Relaxed structures: Sc5SbTe4

Films of Sc5SbTe4 were cut with (001) or (100) faces. Each has the bulk's composition, and bare surfaces. Indices refer to the conventional cell of the ordered crystal (I4/m). On the cubic axes of the simpler crystal in which Sb and Te aren't told apart, (001) is of the type {100} and (100) is of the type {310}. The in-plane lattice was held at the bulk's, and all atoms relaxed.

Sc5SbTe4 (I4/m), relaxed in PBEsol:
{"group": "I4/m", "cell": {"a": 9.18, "c": 5.804}, "sites": [["Sb", "2b", 0, 0, 0.5], ["Sc", "2a", 0, 0, 0], ["Sc", "8h", 0.1005, 0.7078, 0.5], ["Te", "8h", 0.0969, 0.6976, 0]]}

The (001) surface of Sc5SbTe4 (I4/m), 8.7 Å film, relaxed in r2SCAN:
30
Lattice="9.3126 0 0 0 9.3126 0 0 0 18.8045" pbc="T T F"
Sb 0 0 6.268
Te 5.557 1.858 6.277
Te 1.858 3.756 6.277
Te 7.454 5.557 6.277
Te 3.756 7.454 6.277
Sc 2.701 0.911 6.657
Sc 8.402 2.701 6.657
Sc 4.656 4.656 6.68
Sc 0.911 6.611 6.657
Sc 6.611 8.402 6.657
Sc 0 0 9.402
Te 2.819 0.907 9.402
Sc 5.612 1.912 9.402
Te 8.406 2.819 9.402
Sc 1.912 3.7 9.402
Sb 4.656 4.656 9.402
Sc 7.401 5.612 9.402
Te 0.907 6.494 9.402
Sc 3.7 7.401 9.402
Te 6.494 8.406 9.402
Sc 2.701 0.911 12.147
Sc 8.402 2.701 12.147
Sc 4.656 4.656 12.124
Sc 0.911 6.611 12.147
Sc 6.611 8.402 12.147
Sb 0 0 12.536
Te 5.557 1.858 12.527
Te 1.858 3.756 12.527
Te 7.454 5.557 12.527
Te 3.756 7.454 12.527

The (001) surface of Sc5SbTe4 (I4/m), 8.7 Å film, relaxed in PBEsol:
30
Lattice="9.1798 0 0 0 9.1798 0 0 0 18.8045" pbc="T T F"
Sb 0 0 6.306
Te 5.479 1.83 6.316
Te 1.83 3.701 6.316
Te 7.35 5.479 6.316
Te 3.701 7.35 6.316
Sc 2.676 0.905 6.687
Sc 8.274 2.676 6.687
Sc 4.59 4.59 6.702
Sc 0.905 6.504 6.687
Sc 6.504 8.274 6.687
Sc 0 0 9.402
Te 2.776 0.897 9.402
Sc 5.53 1.874 9.402
Te 8.282 2.776 9.402
Sc 1.874 3.65 9.402
Sb 4.59 4.59 9.402
Sc 7.306 5.53 9.402
Te 0.897 6.404 9.402
Sc 3.65 7.306 9.402
Te 6.404 8.282 9.402
Sc 2.676 0.905 12.117
Sc 8.274 2.676 12.117
Sc 4.59 4.59 12.102
Sc 0.905 6.504 12.117
Sc 6.504 8.274 12.117
Sb 0 0 12.499
Te 5.479 1.83 12.488
Te 1.83 3.701 12.488
Te 7.35 5.479 12.488
Te 3.701 7.35 12.488

The (100) surface of Sc5SbTe4 (I4/m), 9.2 Å film, relaxed in r2SCAN:
20
Lattice="5.8842 0 0 0 9.3126 0 0 0 21.4043" pbc="T T F"
Te 0 8.53 6.349
Sc 2.942 8.682 6.938
Te 2.942 2.071 7.345
Sc 0 1.893 7.673
Sb 0 4.685 8.201
Sc 2.942 4.645 8.554
Sc 0 7.356 9.091
Te 2.942 7.459 9.449
Te 0 0.873 10.237
Sc 2.942 0.979 10.262
Sc 0 3.678 11.142
Te 2.942 3.783 11.168
Te 0 6.51 11.955
Sc 2.942 6.613 12.313
Sc 0 0.011 12.85
Sb 2.942 9.284 13.203
Sc 2.942 2.763 13.731
Te 0 2.586 14.059
Sc 0 5.286 14.467
Te 2.942 5.439 15.055

The (100) surface of Sc5SbTe4 (I4/m), 9.2 Å film, relaxed in PBEsol:
20
Lattice="5.8042 0 0 0 9.1798 0 0 0 21.4043" pbc="T T F"
Te 0 8.388 6.381
Sc 2.902 8.528 6.992
Te 2.902 2.033 7.399
Sc 0 1.838 7.717
Sb 0 4.618 8.215
Sc 2.902 4.603 8.558
Sc 0 7.274 9.094
Te 2.902 7.364 9.506
Te 0 0.839 10.26
Sc 2.902 0.986 10.273
Sc 0 3.604 11.131
Te 2.902 3.751 11.145
Te 0 6.406 11.898
Sc 2.902 6.495 12.31
Sc 0 9.166 12.847
Sb 2.902 9.152 13.189
Sc 2.902 2.752 13.687
Te 0 2.557 14.006
Sc 0 5.241 14.412
Te 2.902 5.381 15.023
